Relaxed structures: MgSn2Se3

The Mg and Sn atoms of MgSn2Se3 were arranged in different patterns on the sites that they share. All patterns used one cell of 12 atoms with 6 of these sites, and the atoms and the lattice relaxed.

MgSn2Se3 (C2/m), Immm order, relaxed in HSE06 (VASP):
{"group": "C2/m", "cell": {"a": 7.201, "b": 12.473, "c": 4.102, "beta": 124.71}, "sites": [["Mg", "2a", 0, 0, 0], ["Se", "2d", 0, 0.5, 0.5], ["Se", "4h", 0, 0.1482, 0.5], ["Sn", "4g", 0, 0.3343, 0]]}

MgSn2Se3 (C2/m), Immm order, relaxed in PBEsol (VASP):
{"group": "C2/m", "cell": {"a": 7.151, "b": 12.343, "c": 4.086, "beta": 124.83}, "sites": [["Mg", "2a", 0, 0, 0], ["Se", "2d", 0, 0.5, 0.5], ["Se", "4h", 0, 0.1499, 0.5], ["Sn", "4g", 0, 0.3333, 0]]}

MgSn2Se3 (C2/m), Immm order, relaxed in r2SCAN (VASP):
{"group": "C2/m", "cell": {"a": 7.208, "b": 12.507, "c": 4.104, "beta": 124.7}, "sites": [["Mg", "2a", 0, 0, 0], ["Se", "2d", 0, 0.5, 0.5], ["Se", "4h", 0, 0.1481, 0.5], ["Sn", "4g", 0, 0.3342, 0]]}

MgSn2Se3 (C2/c), relaxed in PBEsol (VASP):
{"group": "C2/c", "cell": {"a": 7.162, "b": 12.361, "c": 7.077, "beta": 109.3}, "sites": [["Mg", "4e", 0, 0.0835, 0.75], ["Se", "4c", 0.25, 0.25, 0], ["Se", "8f", 0.2252, 0.0762, 0.4997], ["Sn", "4e", 0, 0.2482, 0.25], ["Sn", "4e", 0, 0.4167, 0.75]]}

MgSn2Se3 (C2/c), relaxed in r2SCAN (VASP):
{"group": "C2/c", "cell": {"a": 7.25, "b": 12.454, "c": 7.141, "beta": 109.09}, "sites": [["Mg", "4e", 0, 0.0809, 0.75], ["Se", "4c", 0.25, 0.25, 0], ["Se", "8f", 0.2227, 0.0753, 0.4981], ["Sn", "4e", 0, 0.2439, 0.25], ["Sn", "4e", 0, 0.4158, 0.75]]}

MgSn2Se3 (C2/m), C2/m order, relaxed in PBEsol (VASP):
{"group": "C2/m", "cell": {"a": 7.137, "b": 12.291, "c": 7.143, "beta": 109.44}, "sites": [["Mg", "4h", 0, 0.166, 0.5], ["Se", "4i", 0.224, 0, 0.7245], ["Se", "8j", 0.2479, 0.1754, 0.2661], ["Sn", "2a", 0, 0, 0], ["Sn", "2d", 0, 0.5, 0.5], ["Sn", "4g", 0, 0.3351, 0]]}

MgSn2Se3 (C2/m), C2/m order, relaxed in r2SCAN (VASP):
{"group": "C2/m", "cell": {"a": 7.199, "b": 12.384, "c": 7.215, "beta": 109.34}, "sites": [["Mg", "4h", 0, 0.1645, 0.5], ["Se", "4i", 0.2215, 0, 0.7224], ["Se", "8j", 0.2476, 0.1763, 0.2668], ["Sn", "2a", 0, 0, 0], ["Sn", "2d", 0, 0.5, 0.5], ["Sn", "4g", 0, 0.3335, 0]]}
